Relaxed structures: LiZnC12

Biaxial strain was applied to LiZnC12 in the (11-20) plane. Positive strain is tensile. Indices refer to the conventional cell of the ordered crystal (P6/mmm). The atoms and the rest of the lattice relaxed, so that the only stress is the imposed one.

LiZnC12 (P6/mmm), -1.6% biaxial strain in the (11-20) plane, relaxed in PBE:
{"group": "Cmmm", "cell": {"a": 4.307, "b": 7.322, "c": 11.602}, "sites": [["C", "8o", 0.1659, 0.5, 0.3371], ["C", "16r", 0.1659, 0.1667, 0.337], ["Li", "2d", 0, 0, 0.5], ["Zn", "2a", 0, 0, 0]]}

LiZnC12 (P6/mmm), -0.8% biaxial strain in the (11-20) plane, relaxed in PBE:
{"group": "Cmmm", "cell": {"a": 4.302, "b": 7.382, "c": 11.696}, "sites": [["C", "8o", 0.1664, 0.5, 0.3371], ["C", "16r", 0.1663, 0.1666, 0.3371], ["Li", "2d", 0, 0, 0.5], ["Zn", "2a", 0, 0, 0]]}

LiZnC12 (P6/mmm), +0.8% biaxial strain in the (11-20) plane, relaxed in PBE:
{"group": "Cmmm", "cell": {"a": 4.29, "b": 7.501, "c": 11.885}, "sites": [["C", "8o", 0.1671, 0.5, 0.3391], ["C", "16r", 0.167, 0.1666, 0.3391], ["Li", "2d", 0, 0, 0.5], ["Zn", "2a", 0, 0, 0]]}

LiZnC12 (P6/mmm), +1.6% biaxial strain in the (11-20) plane, relaxed in PBE:
{"group": "Cmmm", "cell": {"a": 4.286, "b": 7.56, "c": 11.979}, "sites": [["C", "8o", 0.1673, 0.5, 0.3406], ["C", "16r", 0.1672, 0.1666, 0.3406], ["Li", "2d", 0, 0, 0.5], ["Zn", "2a", 0, 0, 0]]}

LiZnC12 (P6/mmm), +1.6% biaxial strain in the (11-20) plane, other dimensions held, relaxed in PBE:
{"group": "Cmmm", "cell": {"a": 4.296, "b": 7.56, "c": 11.979}, "sites": [["C", "8o", 0.1673, 0.5, 0.3403], ["C", "16r", 0.1672, 0.1666, 0.3404], ["Li", "2d", 0, 0, 0.5], ["Zn", "2a", 0, 0, 0]]}
